Li3Y3Pd2PtSi3 (Cc)

Li3Y3Pd2PtSi3 was built from LiScPdSi (F-43m) by replacing 33.3% of the Pd by Pt in an ordered pattern, then replacing Sc by Y, then rearranging the Pt and Pd atoms into a pattern of space group Cc.

Method
Structure relaxed by PBEsol in the program VASP. Also run on that structure: the hybrid HSE06 (VASP). Relaxed separately: the machine-learned potential PET-OMAD-S.

Computing times, on virtual CPUs of a shared Intel Xeon server
Method | k-points | One run
PBEsol (VASP) | 3×3×3 | not given
r2SCAN (GPAW) | 3×3×3 | 33 min on 8 CPUs
LC-ωPBE (VASP) | 2×2×2 | not given
HSE06 (VASP) | 2×2×2 | not given
PET-OMAD-S | n/a | under 1 s on 1 CPU
One run is the wall time to compute the 24-atom cell from scratch, at fixed geometry with those k-points, plus any analysis of its bands, orbitals and charges, which differs between methods.

Spin-orbit coupling is left out of the properties listed below, though the crystal holds Pt.

Structure
data_Li3Y3Pd2PtSi3
_symmetry_space_group_name_H-M 'Cc'
_symmetry_Int_Tables_number 9
_cell_length_a 7.814
_cell_length_b 13.527
_cell_length_c 7.812
_cell_angle_alpha 90
_cell_angle_beta 109.44
_cell_angle_gamma 90
loop_
_atom_site_label
_atom_site_fract_x
_atom_site_fract_y
_atom_site_fract_z
Li1 0.0819 0.0815 0.4973
Li2 0.09 0.4175 0.4974
Li3 0.0844 0.2485 0.9986
Si1 0.4595 0.5822 0.1215
Si2 0.4623 0.0834 0.6232
Si3 0.4599 0.2512 0.1232
Y1 0.2143 0.0836 0.8733
Y2 0.2078 0.5851 0.3714
Y3 0.2098 0.2489 0.3735
Pt1 0.3375 0.4176 0.2498
Pd1 0.3334 0.0834 0.2467
Pd2 0.3366 0.7494 0.2467

Properties
Band gap (eV): PBEsol gives 0.73, HSE06 gives 0.98
Formation energy (eV/atom): PBEsol gives −0.778, PET-OMAD-S gives −0.753
Volume per atom (Å³): PBEsol gives 16.22, PET-OMAD-S gives 16.38
Bulk modulus (GPa): PET-OMAD-S gives 101

In PBEsol the gap is indirect. LC-ωPBE typically makes a semiconductor's gap 4.5 eV too wide. The hybrid LC-ωPBE in the program VASP disagrees on the band gap, giving 4.75 eV.

Stability
At 0 K, PET-OMAD-S finds no imaginary vibration at the zone centre.